Computed properties of InGaAl4P2As4 (C2/m)

InGaAl4P2As4 was derived from GaAl2PAs2 (Immm; itself made from AlAs by substitution) by replacing 50% of the Ga by In in an ordered pattern.

PBEsol: plane-wave DFT (VASP), gave the structure
HSE06: hybrid DFT (VASP), at the PBEsol geometry
MACE-MPA-0: machine-learned potential, relaxed for itself

Computing times, on virtual CPUs of a shared Intel Xeon server
Method | k-points | One run
PBEsol (VASP) | 6×6×6 | 5.3 min on 1 CPU
r2SCAN (VASP) | 6×6×6 | 2.5 min on 8 CPUs
MS0 (VASP) | 6×6×6 | 8.7 min on 2 CPUs
HSE06 (VASP) | 6×6×6 | 67 min on 16 CPUs
MACE-MPA-0 | n/a | under 1 s on 1 CPU
One run is the wall time to compute the 12-atom cell from scratch, at fixed geometry with those k-points, plus any analysis of its bands, orbitals and charges, which differs between methods. HSE06 (VASP) takes its exact exchange from every second k-point along each axis.

The formation energy's elemental references include orthorhombic P. HSE06 tends to make a metal's bands too wide and its moments too large, so a GGA is often nearer to measurement. The density of states is a broadened average over interpolated bands, and can be 20% or more from the value at the Fermi level itself. The k-mesh alone can make changes of about 3% in the density of states, so its trend here is hardly resolved.

The crystal is monoclinic (C2/m). Its primitive cell in fractional coordinates:
a, b, c = 6.361, 6.37, 6.567 Å; α, β, γ = 99.69°, 118.96°, 69.66°
Al 0.9049 0.25 0.3099
Al 0.3995 0.75 0.2991
Al 0.5951 0.25 0.6901
Al 0.1005 0.75 0.7009
P 0.9886 0.9921 0
P 0.5114 0.5079 0
In 0.25 0.25 0
Ga 0.75 0.75 0
As 0.6879 0.9933 0.3607
As 0.1728 0.5067 0.3607
As 0.8121 0.5067 0.6393
As 0.3272 0.9933 0.6393

Formation energy (eV/atom): PBEsol gives −0.190, MACE-MPA-0 gives −0.173
Volume per atom (Å³): PBEsol gives 18.19, MACE-MPA-0 gives 18.55
Bulk modulus (GPa): MACE-MPA-0 gives 84
Density of states within 0.4 eV of E_F (states/eV per atom): PBEsol gives 0.38, HSE06 gives 0.29

It has no band gap in PBEsol. It has none in HSE06 either.

At 0 K, MACE-MPA-0 finds no imaginary vibration at the zone centre.